Relaxed structures: InSb

In InSb, every Sb atom was replaced by N, P or As. Each began in the structure of InSb, and the atoms and the lattice relaxed within its symmetry.

InAs (P63mc), held on the lattice of InSb, relaxed in PBE (VASP):
{"group": "P6_3mc", "cell": {"a": 4.68, "c": 7.699}, "sites": [["As", "2b", "1/3", "2/3", 0.6249], ["In", "2b", "1/3", "2/3", 0.0002]]}
